Crystal record: CaPdAu4 (F-43m)

This crystal was built from CaPdAg4 (F-43m) by replacing Ag by Au.

How was it computed?
Structure relaxed by r2SCAN in our DFT code. Relaxed separately: the hybrid HSE06 (our DFT code), PBEsol (our DFT code) and the machine-learned potential PET-OMAD-S.

Computing times, on virtual CPUs of a shared AMD EPYC server
Method | k-points | One run
r2SCAN (our DFT code) | 9×9×9 | 50 s on 1 CPU
r2SCAN (VASP) | 9×9×9 | not given
PBEsol (our DFT code) | 9×9×9 | 31 s on 1 CPU
rSCAN (GPAW) | 9×9×9 | not given
OFR2 (VASP) | 9×9×9 | not given
HSE06 (our DFT code) | 7×7×7 | 55 s on 6 CPUs
HISS (our DFT code) | 7×7×7 | 62 s on 6 CPUs
PET-OMAD-S | n/a | under 1 s on 1 CPU
One run is the wall time to compute the 6-atom cell from scratch, at fixed geometry with those k-points, plus any analysis of its bands, orbitals and charges, which differs between methods.

HSE06 tends to make a metal's bands too wide and its moments too large, so a GGA is often nearer to measurement. The density of states is a broadened average over interpolated bands, and can be 20% or more from the value at the Fermi level itself.

Where are the atoms?
The crystal is cubic, F-43m (No. 216), with a = 7.738 Å. Its sites are Ca 4a (0, 0, 0); Pd 4c (1/4, 1/4, 1/4); Au 16e (0.125, 0.125, 0.625).

What does the calculation predict?
Property | r2SCAN | HSE06 | PBEsol | PET-OMAD-S
Formation energy (eV/atom) | −0.439 | −0.444 | −0.390 | −0.391
Volume per atom (Å³) | 19.31 | 19.50 | 18.80 | 18.69
Bulk modulus (GPa) | n/a | 109 | 127 | 125
Density of states at E_F (states/eV per atom) | 0.20 | 0.18 | 0.22 | n/a
Shear modulus (GPa) | n/a | n/a | 43 | 43
Debye temperature from elasticity (K) | n/a | n/a | 223 | 221
Highest phonon at Γ (cm⁻¹) | 228 | 222 | 237 | 238

It has no band gap in r2SCAN. It has none in HSE06 or HISS either.

What is known of its stability?
At 0 K, r2SCAN finds no imaginary vibration at the zone centre.